Computed properties of Y2CSe (R-3m)

The starting structure is that of YN (Fm-3m), with N replaced by equal parts of C and Se in one ordered arrangement.

How was it computed?
We optimised the atoms and lattice with plane-wave PBEsol in GPAW, keeping the symmetry. For comparison we relaxed it with the machine-learned potential MACE-MPA-0.

Computing times, on virtual CPUs of a shared server
Method | k-points | One run
PBEsol (GPAW) | 12×12×12 | 4.9 min on 2 CPUs
MACE-MPA-0 | n/a | under 1 s on 1 CPU
One run is the wall time to compute the 4-atom cell from scratch, at fixed geometry with those k-points, plus any analysis of its bands, orbitals and charges, which differs between methods.

The density of states is a broadened average over interpolated bands, and can be 20% or more from the value at the Fermi level itself. The orbitals' densities at the program's own Fermi level add up to more than the PBEsol density of states. Two such values in three are over 10% too low, and some by half. The formation energy's elemental references include diamond-cubic C.

Where are the atoms?
data_Y2CSe
_symmetry_space_group_name_H-M 'R-3m'
_symmetry_Int_Tables_number 166
_cell_length_a 3.719
_cell_length_b 3.719
_cell_length_c 19.457
_cell_angle_alpha 90
_cell_angle_beta 90
_cell_angle_gamma 120
loop_
_atom_site_label
_atom_site_fract_x
_atom_site_fract_y
_atom_site_fract_z
C1 0 0 0.5
Se1 0 0 0
Y1 0 0 0.2347

What is known of its stability?
At 0 K, MACE-MPA-0 finds no imaginary vibration in a supercell of 32 atoms.

What does the calculation predict?
Formation energy (eV/atom): PBEsol gives −1.245, MACE-MPA-0 gives −1.210
Volume per atom (Å³): PBEsol gives 19.42, MACE-MPA-0 gives 20.27
Bulk modulus (GPa): MACE-MPA-0 gives 101
Density of states at E_F (states/eV per atom): PBEsol gives 0.07

It has no band gap in PBEsol, and the states at the Fermi level are mainly Y d and C p.